Relaxed structures: CuMoO4

In CuMoO4, one Cu atom in 4 was replaced by Hf or Re. All runs used one cell of 24 atoms, in which the atoms and the lattice relaxed.

Hf substituting for Cu in CuMoO4 (P-1), 1 in 4, spin-polarized, not the ground state, relaxed in r2SCAN:
24
Lattice="-4.552 4.9376 0.3045 4.8848 4.8518 -0.3927 4.2381 -0.0694 -6.1185" pbc="T T T"
O 7.916 5.106 -5.775
O 5.879 6.983 -5.683
O 5.641 2.061 -5.585
O 3.118 5.11 -5.465
Mo 6.821 3.585 -5.278
Mo 2.107 3.623 -4.985
Cu 4.602 6.058 -4.341
O 5.742 4.397 -4.141
O 3.49 7.713 -3.999
O 3.35 2.851 -3.897
Hf -0.113 6.085 -3.942
O 1.015 4.394 -3.726
O 3.57 5.328 -2.415
O 1.154 6.883 -2.36
O 1.056 1.963 -2.205
Cu 4.686 3.685 -2.17
O -1.11 5.332 -2.175
Cu -0.011 3.607 -1.828
Mo 2.433 6.11 -1.309
Mo -2.227 6.124 -0.959
O 1.491 4.62 -0.75
O -1.18 7.622 -0.577
O -1.299 2.753 -0.532
O -3.278 4.648 -0.38

Hf substituting for Cu in CuMoO4 (P-1), 1 in 4, spin-polarized, not the ground state, relaxed in PBEsol:
24
Lattice="-4.5244 4.9303 0.3255 4.8514 4.8402 -0.4059 4.234 -0.0764 -6.1028" pbc="T T T"
O 7.877 5.098 -5.777
O 5.856 6.943 -5.661
O 5.625 2.039 -5.584
O 3.116 5.123 -5.437
Mo 6.783 3.571 -5.286
Mo 2.092 3.615 -4.978
Cu 4.585 6.04 -4.308
O 5.711 4.386 -4.135
O 3.495 7.696 -3.982
O 3.353 2.861 -3.877
Hf -0.1 6.084 -3.904
O 1.014 4.38 -3.702
O 3.563 5.313 -2.412
O 1.154 6.869 -2.337
O 1.04 1.948 -2.196
Cu 4.659 3.668 -2.207
O -1.092 5.32 -2.151
Cu -0.011 3.596 -1.841
Mo 2.435 6.088 -1.288
Mo -2.196 6.114 -0.925
O 1.473 4.586 -0.756
O -1.162 7.622 -0.568
O -1.277 2.754 -0.516
O -3.261 4.615 -0.369

Re substituting for Cu in CuMoO4 (P-1), 1 in 4, spin-polarized, not the ground state, relaxed in PBEsol (doubtful):
24
Lattice="-4.4849 5.0219 0.3238 4.7001 4.8351 -0.3941 4.1484 -0.1241 -6.0323" pbc="T T T"
O 7.713 5.168 -5.628
O 5.611 6.939 -5.584
O 5.449 1.891 -5.434
O 3.048 5.141 -5.374
Mo 6.606 3.531 -5.204
Mo 2.004 3.624 -4.97
Cu 4.43 6.047 -4.198
O 3.288 2.711 -3.951
O 5.512 4.28 -4.033
O 3.385 7.816 -3.886
O 0.894 4.549 -3.774
Re -0.151 6.141 -3.696
O 3.418 5.313 -2.422
O 1.056 6.859 -2.354
O 1.006 1.964 -2.215
Cu 4.493 3.607 -2.182
O -1.134 5.438 -2.175
Cu -0.021 3.673 -1.829
Mo 2.379 6.11 -1.228
Mo -2.267 6.2 -0.865
O 1.401 4.58 -0.726
O -1.282 2.828 -0.555
O -1.224 7.735 -0.538
O -3.249 4.651 -0.411
